Relaxed structures: ZnCdO2

Films of ZnCdO2 with (110) faces were cut to different thicknesses. Each has the bulk's composition, and bare surfaces. Indices refer to the conventional cell of the ordered crystal (P4/mmm). On the cubic axes of the simpler crystal in which Cd and Zn aren't told apart, (110) is of the type {100}. The in-plane lattice was held at the bulk's, and all atoms relaxed.

ZnCdO2 (P4/mmm), relaxed in r2SCAN+D4:
{"group": "P4/mmm", "cell": {"a": 3.192, "c": 4.502}, "sites": [["Cd", "1a", 0, 0, 0], ["O", "1b", 0, 0, 0.5], ["O", "1c", 0.5, 0.5, 0], ["Zn", "1d", 0.5, 0.5, 0.5]]}

The (110) surface of ZnCdO2 (P4/mmm), 4.5 Å film, relaxed in r2SCAN:
8
Lattice="4.515 0 0 0 4.5275 0 0 0 15.2589" pbc="T T F"
O 0 0 6.434
Cd 0 2.264 6.407
O 2.258 2.264 6.584
Zn 2.258 0 6.668
Zn 2.258 2.264 8.591
O 2.258 0 8.675
O 0 2.264 8.825
Cd 0 0 8.852

The (110) surface of ZnCdO2 (P4/mmm), 4.5 Å film, relaxed in r2SCAN+D4:
8
Lattice="4.5021 0 0 0 4.5141 0 0 0 15.2589" pbc="T T F"
O 0 0 6.432
Cd 0 2.257 6.403
O 2.251 2.257 6.584
Zn 2.251 0 6.667
Zn 2.251 2.257 8.591
O 2.251 0 8.675
O 0 2.257 8.827
Cd 0 0 8.856

The (110) surface of ZnCdO2 (P4/mmm), 6.8 Å film, relaxed in r2SCAN:
12
Lattice="4.515 0 0 0 4.5275 0 0 0 17.5179" pbc="T T F"
O 0 0 6.397
Cd 0 2.264 6.41
Zn 2.258 0 6.706
O 2.258 2.264 6.695
Cd 0 0 8.759
O 2.258 0 8.759
O 0 2.264 8.759
Zn 2.258 2.264 8.759
Zn 2.258 0 10.812
O 2.258 2.264 10.823
O 0 0 11.121
Cd 0 2.264 11.108

The (110) surface of ZnCdO2 (P4/mmm), 6.8 Å film, relaxed in r2SCAN+D4:
12
Lattice="4.5021 0 0 0 4.5141 0 0 0 17.5179" pbc="T T F"
O 0 0 6.395
Cd 0 2.257 6.409
Zn 2.251 0 6.706
O 2.251 2.257 6.697
Cd 0 0 8.759
O 2.251 0 8.759
O 0 2.257 8.759
Zn 2.251 2.257 8.759
Zn 2.251 0 10.812
O 2.251 2.257 10.821
O 0 0 11.122
Cd 0 2.257 11.109

The (110) surface of ZnCdO2 (P4/mmm), 9.0 Å film, relaxed in r2SCAN:
16
Lattice="4.515 0 0 0 4.5275 0 0 0 19.7768" pbc="T T F"
O 0 0 6.396
Cd 0 2.264 6.395
O 2.258 2.264 6.719
Zn 2.258 0 6.754
Cd 0 0 8.749
O 0 2.264 8.738
O 2.258 0 8.824
Zn 2.258 2.264 8.78
O 0 0 11.039
Zn 2.258 0 10.997
Cd 0 2.264 11.027
O 2.258 2.264 10.953
Zn 2.258 2.264 13.023
O 2.258 0 13.058
Cd 0 0 13.382
O 0 2.264 13.381

The (110) surface of ZnCdO2 (P4/mmm), 9.0 Å film, relaxed in PBEsol:
16
Lattice="4.5039 0 0 0 4.5179 0 0 0 19.7768" pbc="T T F"
O 0 0 6.398
Cd 0 2.259 6.405
O 2.252 2.259 6.723
Zn 2.252 0 6.758
Cd 0 0 8.745
O 0 2.259 8.743
O 2.252 0 8.832
Zn 2.252 2.259 8.782
O 2.252 2.259 10.945
O 0 0 11.034
Zn 2.252 0 10.995
Cd 0 2.259 11.032
Zn 2.252 2.259 13.019
O 2.252 0 13.054
Cd 0 0 13.372
O 0 2.259 13.379

The (110) surface of ZnCdO2 (P4/mmm), 9.0 Å film, relaxed in r2SCAN+D4:
16
Lattice="4.5021 0 0 0 4.5141 0 0 0 19.7768" pbc="T T F"
O 0 0 6.398
Cd 0 2.257 6.397
O 2.251 2.257 6.725
Zn 2.251 0 6.757
O 0 2.257 8.739
Cd 0 0 8.751
O 2.251 0 8.826
Zn 2.251 2.257 8.785
O 0 0 11.038
Zn 2.251 0 10.992
Cd 0 2.257 11.025
O 2.251 2.257 10.95
Zn 2.251 2.257 13.02
O 2.251 0 13.052
Cd 0 0 13.38
O 0 2.257 13.379
